Computed properties of La2Y2SbBi3 (Pmm2)

This crystal was modelled from La4SbBi3 (Pm-3m; itself made from LaBi by substitution) by making a 2 + 2 superlattice of La and Y (110) planes.

The geometry is from PBE (VASP, 450 eV cutoff) under symmetry constraints. Values from the machine-learned potential PET-OMAD-S+D3(BJ) follow a separate relaxation.

Computing times, on virtual CPUs of a shared server
Method | k-points | One run
PBE (VASP) | 4×3×3 | 4.4 min on 8 CPUs
PET-OMAD-S+D3(BJ) | n/a | under 1 s on 1 CPU
One run is the wall time to compute the 16-atom cell from scratch, at fixed geometry with those k-points, plus any analysis of its bands, orbitals and charges, which differs between methods.

data_La2Y2SbBi3
_symmetry_space_group_name_H-M 'Pmm2'
_symmetry_Int_Tables_number 25
_cell_length_a 6.486
_cell_length_b 9.161
_cell_length_c 9.111
_cell_angle_alpha 90
_cell_angle_beta 90
_cell_angle_gamma 90
loop_
_atom_site_label
_atom_site_fract_x
_atom_site_fract_y
_atom_site_fract_z
Sb1 0 0 0.0087
Sb2 0 0.5 0.4896
Y1 0 0.2502 0.2507
La1 0 0.2502 0.7463
La2 0.5 0 0.0036
Y2 0.5 0.5 0.4992
La3 0.5 0.5 0.0035
Y3 0.5 0 0.4994
Bi1 0.5 0.25 0.2603
Bi2 0.5 0.2501 0.7417
Bi3 0 0.5 0.0083
Bi4 0 0 0.4897

At 0 K, PET-OMAD-S+D3(BJ) finds a vibration that is very soft or unstable.

Formation energy (eV/atom): PBE gives −1.038, PET-OMAD-S+D3(BJ) gives −0.958
Volume per atom (Å³): PBE gives 33.83, PET-OMAD-S+D3(BJ) gives 31.15

It has no band gap in PBE.